Relaxed structures: Cd3Hg2STe4

In Cd3Hg2STe4, every Hg atom was replaced by Mg or Pb. Each began in the structure of Cd3Hg2STe4, and the atoms and the lattice relaxed within its symmetry.

Cd3Hg2STe4 (R3m), relaxed in r2SCAN+rVV10:
{"group": "R3m", "cell": {"a": 4.522, "c": 55.314}, "sites": [["Cd", "3a", 0, 0, 0.1999], ["Cd", "3a", 0, 0, 0.3948], ["Cd", "3a", 0, 0, 0.6024], ["Hg", "3a", 0, 0, 0.005], ["Hg", "3a", 0, 0, 0.7977], ["S", "3a", 0, 0, 0.0513], ["Te", "3a", 0, 0, 0.2509], ["Te", "3a", 0, 0, 0.4461], ["Te", "3a", 0, 0, 0.6533], ["Te", "3a", 0, 0, 0.8485]]}

Cd3Hg2STe4 (R3m), relaxed in r2SCANh+SOC:
{"group": "R3m", "cell": {"a": 4.531, "c": 55.486}, "sites": [["Cd", "3a", 0, 0, 0.3975], ["Cd", "3a", 0, 0, 0.605], ["Cd", "3a", 0, 0, 0.8001], ["Hg", "3a", 0, 0, 0.2024], ["Hg", "3a", 0, 0, 0.9951], ["S", "3a", 0, 0, 0.9489], ["Te", "3a", 0, 0, 0.1516], ["Te", "3a", 0, 0, 0.3465], ["Te", "3a", 0, 0, 0.5537], ["Te", "3a", 0, 0, 0.7491]]}

Cd3Mg2STe4 (R3m), relaxed in PBEsol:
{"group": "R3m", "cell": {"a": 4.481, "c": 54.696}, "sites": [["Cd", "3a", 0, 0, 0.2001], ["Cd", "3a", 0, 0, 0.3947], ["Cd", "3a", 0, 0, 0.6032], ["Mg", "3a", 0, 0, 0.0055], ["Mg", "3a", 0, 0, 0.797], ["S", "3a", 0, 0, 0.05], ["Te", "3a", 0, 0, 0.2511], ["Te", "3a", 0, 0, 0.4461], ["Te", "3a", 0, 0, 0.6543], ["Te", "3a", 0, 0, 0.8479]]}

Cd3Mg2STe4 (R3m), relaxed in r2SCAN+rVV10:
{"group": "R3m", "cell": {"a": 4.493, "c": 54.83}, "sites": [["Cd", "3a", 0, 0, 0.3965], ["Cd", "3a", 0, 0, 0.6053], ["Cd", "3a", 0, 0, 0.8], ["Mg", "3a", 0, 0, 0.2032], ["Mg", "3a", 0, 0, 0.9944], ["S", "3a", 0, 0, 0.9502], ["Te", "3a", 0, 0, 0.1525], ["Te", "3a", 0, 0, 0.3453], ["Te", "3a", 0, 0, 0.5538], ["Te", "3a", 0, 0, 0.7489]]}

Cd3Pb2STe4 (R3m), unstable to distortion according to a learned potential, relaxed in r2SCAN:
{"group": "R3m", "cell": {"a": 4.512, "c": 63.09}, "sites": [["Cd", "3a", 0, 0, 0.2045], ["Cd", "3a", 0, 0, 0.3957], ["Cd", "3a", 0, 0, 0.5991], ["Pb", "3a", 0, 0, 0.0041], ["Pb", "3a", 0, 0, 0.8006], ["S", "3a", 0, 0, 0.0537], ["Te", "3a", 0, 0, 0.2504], ["Te", "3a", 0, 0, 0.4418], ["Te", "3a", 0, 0, 0.6451], ["Te", "3a", 0, 0, 0.855]]}

Cd3Pb2STe4 (R3m), unstable to distortion according to a learned potential, relaxed in PBEsol:
{"group": "R3m", "cell": {"a": 4.467, "c": 62.27}, "sites": [["Cd", "3a", 0, 0, 0.4008], ["Cd", "3a", 0, 0, 0.6044], ["Cd", "3a", 0, 0, 0.7954], ["Pb", "3a", 0, 0, 0.1992], ["Pb", "3a", 0, 0, 0.9957], ["S", "3a", 0, 0, 0.9463], ["Te", "3a", 0, 0, 0.1453], ["Te", "3a", 0, 0, 0.3549], ["Te", "3a", 0, 0, 0.5583], ["Te", "3a", 0, 0, 0.7497]]}

Cd3Pb2STe4 (R3m), unstable to distortion according to a learned potential, relaxed in r2SCAN+rVV10:
{"group": "R3m", "cell": {"a": 4.474, "c": 62.789}, "sites": [["Cd", "3a", 0, 0, 0.4007], ["Cd", "3a", 0, 0, 0.6044], ["Cd", "3a", 0, 0, 0.7954], ["Pb", "3a", 0, 0, 0.1992], ["Pb", "3a", 0, 0, 0.9956], ["S", "3a", 0, 0, 0.9463], ["Te", "3a", 0, 0, 0.1453], ["Te", "3a", 0, 0, 0.3549], ["Te", "3a", 0, 0, 0.5583], ["Te", "3a", 0, 0, 0.7497]]}

Cd3Pb2STe4 (R3m), unstable to distortion according to a learned potential, relaxed in r2SCANh+SOC:
{"group": "R3m", "cell": {"a": 4.493, "c": 63.327}, "sites": [["Cd", "3a", 0, 0, 0.401], ["Cd", "3a", 0, 0, 0.6043], ["Cd", "3a", 0, 0, 0.7954], ["Pb", "3a", 0, 0, 0.1995], ["Pb", "3a", 0, 0, 0.9962], ["S", "3a", 0, 0, 0.9461], ["Te", "3a", 0, 0, 0.1448], ["Te", "3a", 0, 0, 0.355], ["Te", "3a", 0, 0, 0.5582], ["Te", "3a", 0, 0, 0.7496]]}

Cd3Pb2STe4 (R3m), unstable to distortion according to a learned potential, relaxed in HSE06:
{"group": "R3m", "cell": {"a": 4.519, "c": 63.164}, "sites": [["Cd", "3a", 0, 0, 0.2045], ["Cd", "3a", 0, 0, 0.3958], ["Cd", "3a", 0, 0, 0.5989], ["Pb", "3a", 0, 0, 0.0038], ["Pb", "3a", 0, 0, 0.8006], ["S", "3a", 0, 0, 0.0536], ["Te", "3a", 0, 0, 0.2504], ["Te", "3a", 0, 0, 0.4421], ["Te", "3a", 0, 0, 0.6451], ["Te", "3a", 0, 0, 0.8551]]}

Cd3Pb2STe4 (R3m), held on the lattice of Cd3Hg2STe4, relaxed in r2SCAN:
{"group": "R3m", "cell": {"a": 4.551, "c": 55.668}, "sites": [["Cd", "3a", 0, 0, 0.2026], ["Cd", "3a", 0, 0, 0.3918], ["Cd", "3a", 0, 0, 0.5974], ["Pb", "3a", 0, 0, 0.0055], ["Pb", "3a", 0, 0, 0.8], ["S", "3a", 0, 0, 0.0567], ["Te", "3a", 0, 0, 0.2519], ["Te", "3a", 0, 0, 0.4414], ["Te", "3a", 0, 0, 0.6468], ["Te", "3a", 0, 0, 0.8558]]}

Cd3Pb2STe4 (R3m), held on the lattice of Cd3Hg2STe4, relaxed in PBEsol:
{"group": "R3m", "cell": {"a": 4.507, "c": 55.124}, "sites": [["Cd", "3a", 0, 0, 0.4021], ["Cd", "3a", 0, 0, 0.6096], ["Cd", "3a", 0, 0, 0.7974], ["Pb", "3a", 0, 0, 0.2005], ["Pb", "3a", 0, 0, 0.9936], ["S", "3a", 0, 0, 0.942], ["Te", "3a", 0, 0, 0.1446], ["Te", "3a", 0, 0, 0.3527], ["Te", "3a", 0, 0, 0.5596], ["Te", "3a", 0, 0, 0.748]]}

Cd3Pb2STe4 (R3m), held on the lattice of Cd3Hg2STe4, relaxed in r2SCAN+rVV10:
{"group": "R3m", "cell": {"a": 4.522, "c": 55.315}, "sites": [["Cd", "3a", 0, 0, 0.2026], ["Cd", "3a", 0, 0, 0.391], ["Cd", "3a", 0, 0, 0.5975], ["Pb", "3a", 0, 0, 0.006], ["Pb", "3a", 0, 0, 0.7999], ["S", "3a", 0, 0, 0.0573], ["Te", "3a", 0, 0, 0.252], ["Te", "3a", 0, 0, 0.4409], ["Te", "3a", 0, 0, 0.6469], ["Te", "3a", 0, 0, 0.8558]]}

Cd3Pb2STe4 (R3m), held on the lattice of Cd3Hg2STe4, relaxed in HSE06:
{"group": "R3m", "cell": {"a": 4.549, "c": 55.717}, "sites": [["Cd", "3a", 0, 0, 0.4027], ["Cd", "3a", 0, 0, 0.6076], ["Cd", "3a", 0, 0, 0.7973], ["Pb", "3a", 0, 0, 0.1998], ["Pb", "3a", 0, 0, 0.9949], ["S", "3a", 0, 0, 0.9438], ["Te", "3a", 0, 0, 0.1441], ["Te", "3a", 0, 0, 0.3534], ["Te", "3a", 0, 0, 0.5582], ["Te", "3a", 0, 0, 0.7481]]}
